Relaxed structures: Sc4CSe3

One point defect at a time was put into Sc4CSe3: C vacancy; Se interstitial. The perfect cell has 32 atoms. Its lattice was held, and the atoms relaxed.

A neutral C vacancy in Sc4CSe3 (Cmmm), 32-atom cell, relaxed in r2SCAN:
{"group": "Immm", "cell": {"a": 7.582, "b": 10.62, "c": 14.666}, "sites": [["C", "2b", 0, 0.5, 0.5], ["C", "4j", 0, 0.5, 0.2492], ["Sc", "4g", 0, 0.2451, 0], ["Sc", "4h", 0, 0.2841, 0.5], ["Sc", "8l", 0, 0.2838, 0.2527], ["Sc", "8m", 0.2027, 0.5, 0.378], ["Sc", "8m", 0.2217, 0.5, 0.1408], ["Se", "2a", 0, 0, 0], ["Se", "2c", 0, 0, 0.5], ["Se", "4i", 0, 0, 0.2443], ["Se", "16o", 0.2491, 0.2514, 0.1249]]}

A neutral C vacancy in Sc4CSe3 (Cmmm), 32-atom cell, relaxed in PBEsol:
{"group": "Immm", "cell": {"a": 7.512, "b": 10.491, "c": 14.484}, "sites": [["C", "2b", 0, 0.5, 0.5], ["C", "4j", 0, 0.5, 0.25], ["Sc", "4g", 0, 0.2448, 0], ["Sc", "4h", 0, 0.2826, 0.5], ["Sc", "8l", 0, 0.2821, 0.2525], ["Sc", "8m", 0.2037, 0.5, 0.3782], ["Sc", "8m", 0.2224, 0.5, 0.1414], ["Se", "2a", 0, 0, 0], ["Se", "2c", 0, 0, 0.5], ["Se", "4i", 0, 0, 0.2434], ["Se", "16o", 0.2493, 0.2515, 0.1249]]}

A neutral C vacancy in Sc4CSe3 (Cmmm), 32-atom cell, relaxed in r2SCAN+D3(BJ)-ATM:
{"group": "Immm", "cell": {"a": 7.552, "b": 10.572, "c": 14.601}, "sites": [["C", "2b", 0, 0.5, 0.5], ["C", "4j", 0, 0.5, 0.2492], ["Sc", "4g", 0, 0.2457, 0], ["Sc", "4h", 0, 0.2836, 0.5], ["Sc", "8l", 0, 0.2832, 0.2525], ["Sc", "8m", 0.2032, 0.5, 0.3779], ["Sc", "8m", 0.2213, 0.5, 0.1402], ["Se", "2a", 0, 0, 0], ["Se", "2c", 0, 0, 0.5], ["Se", "4i", 0, 0, 0.2445], ["Se", "16o", 0.2492, 0.2514, 0.1249]]}

A neutral Se interstitial in Sc4CSe3 (Cmmm), 32-atom cell, relaxed in r2SCAN:
{"group": "Imm2", "cell": {"a": 10.62, "b": 14.666, "c": 7.582}, "sites": [["C", "2a", 0, 0, 0.4985], ["C", "2b", 0, 0.5, 0.389], ["C", "4d", 0, 0.2452, 0.5013], ["Sc", "4c", 0.2138, 0.5, 0.4831], ["Sc", "4c", 0.2197, 0, 0.498], ["Sc", "4d", 0, 0.117, 0.7031], ["Sc", "4d", 0, 0.1201, 0.2978], ["Sc", "4d", 0, 0.3375, 0.7385], ["Sc", "4d", 0, 0.3651, 0.274], ["Sc", "8e", 0.2162, 0.2473, 0.4964], ["Se", "2a", 0, 0, 0.9966], ["Se", "2b", 0, 0.5, 0.0098], ["Se", "2b", 0, 0.5, 0.6402], ["Se", "4d", 0, 0.2361, 0.0102], ["Se", "8e", 0.2491, 0.1264, 0.7463], ["Se", "8e", 0.2497, 0.1249, 0.2458]]}

A neutral Se interstitial in Sc4CSe3 (Cmmm), 32-atom cell, relaxed in PBEsol:
{"group": "Imm2", "cell": {"a": 10.491, "b": 14.484, "c": 7.512}, "sites": [["C", "2a", 0, 0, 0.4989], ["C", "2b", 0, 0.5, 0.3876], ["C", "4d", 0, 0.2442, 0.5002], ["Sc", "4c", 0.2138, 0.5, 0.4824], ["Sc", "4c", 0.2209, 0, 0.4983], ["Sc", "4d", 0, 0.117, 0.704], ["Sc", "4d", 0, 0.1196, 0.2975], ["Sc", "4d", 0, 0.3365, 0.739], ["Sc", "4d", 0, 0.3627, 0.2757], ["Sc", "8e", 0.2181, 0.2473, 0.4959], ["Se", "2a", 0, 0, 0.9974], ["Se", "2b", 0, 0.5, 0.0103], ["Se", "2b", 0, 0.5, 0.6425], ["Se", "4d", 0, 0.2344, 0.0109], ["Se", "8e", 0.2493, 0.1264, 0.7457], ["Se", "8e", 0.25, 0.1243, 0.2452]]}

A neutral Se interstitial in Sc4CSe3 (Cmmm), 32-atom cell, relaxed in r2SCAN+D3(BJ)-ATM:
{"group": "Imm2", "cell": {"a": 10.572, "b": 14.601, "c": 7.552}, "sites": [["C", "2a", 0, 0, 0.4987], ["C", "2b", 0, 0.5, 0.388], ["C", "4d", 0, 0.2451, 0.5012], ["Sc", "4c", 0.2145, 0.5, 0.4832], ["Sc", "4c", 0.2202, 0, 0.4982], ["Sc", "4d", 0, 0.1171, 0.7037], ["Sc", "4d", 0, 0.12, 0.2977], ["Sc", "4d", 0, 0.3376, 0.739], ["Sc", "4d", 0, 0.3646, 0.2739], ["Sc", "8e", 0.2168, 0.2474, 0.4964], ["Se", "2a", 0, 0, 0.997], ["Se", "2b", 0, 0.5, 0.0091], ["Se", "2b", 0, 0.5, 0.6395], ["Se", "4d", 0, 0.2357, 0.0104], ["Se", "8e", 0.2492, 0.1264, 0.7462], ["Se", "8e", 0.2498, 0.1248, 0.2458]]}
